HfNbLiCuSn4 (Pmm2)

This crystal was modelled from HfZrCu2Sn4 (P4mm) by making a 1 + 1 superlattice of Cu and Ag (100) planes, then replacing Ag by Li, then replacing Zr by Nb.

VASP relaxed the cell in r2SCAN, with PBE PAW potentials (Li_sv, Cu, Nb_sv, Sn_d, Hf_pv), a 520 eV cutoff, Gaussian smearing of 0.1 eV. A copy was also relaxed with PBEsol (GPAW) and the machine-learned potential PET-OMat-S.

Computing times, on virtual CPUs of a shared Intel Xeon server
Method | k-points | One run
r2SCAN (VASP) | 10×10×4 | not given
PBEsol (GPAW) | 10×10×4 | 2.1 min on 6 CPUs
rSCAN (VASP) | 10×10×4 | not given
r2SCAN-L (VASP) | 10×10×4 | not given
PET-OMat-S | n/a | under 1 s on 1 CPU
One run is the wall time to compute the 8-atom cell from scratch, at fixed geometry with those k-points, plus any analysis of its bands, orbitals and charges, which differs between methods.

Optical values are for the mean permittivity over polarisations, from direct transitions, broadened by 0.1 eV or more, and lack excitons, local fields and phonons. They have a k-mesh of their own (14×14×6), which can leave them a few per cent off. Free electrons have Gaussian fillings of 0.2 eV here, and an assumed damping of 0.1 eV. In tests on known metals, the reflectance of orange or red light was typically 5 points off, but up to 30 in coloured ones such as copper and gold. In tests on known crystals, the index and extinction at 193 nm were typically 0.1 off, and at times 0.6. The density of states is a broadened average over interpolated bands, and can be 20% or more from the value at the Fermi level itself.

The crystal is orthorhombic, Pmm2 (No. 25), with a = 4.078 Å, b = 4.086 Å, c = 9.321 Å. Its sites are Li 1b (0, 1/2, 0.248); Cu 1c (1/2, 0, 0.247); Nb 1d (1/2, 1/2, 0.509); Sn 1a (0, 0, 0.425), 1d (1/2, 1/2, 0.070), 1b (0, 1/2, 0.742), 1c (1/2, 0, 0.744); Hf 1a (0, 0, 0.989).

Formation energy (eV/atom): r2SCAN gives −0.167, PBEsol gives −0.231, PET-OMat-S gives −0.159
Volume per atom (Å³): r2SCAN gives 19.41, PBEsol gives 18.96, PET-OMat-S gives 19.81
Reflectance at 589 nm (%): r2SCAN gives 56.5, PBEsol gives 55.9
Refractive index at 589 nm: r2SCAN gives 3.61, PBEsol gives 3.57
Extinction coefficient at 193 nm: r2SCAN gives 2.72, PBEsol gives 2.64
Bulk modulus (GPa): PET-OMat-S gives 89
Density of states at E_F (states/eV per atom): r2SCAN gives 0.23, PBEsol gives 0.25

It has no band gap in r2SCAN, and the states at the Fermi level are mainly Nb d, Hf d and Sn p.

At 0 K, PET-OMat-S finds no imaginary vibration in a supercell of 32 atoms.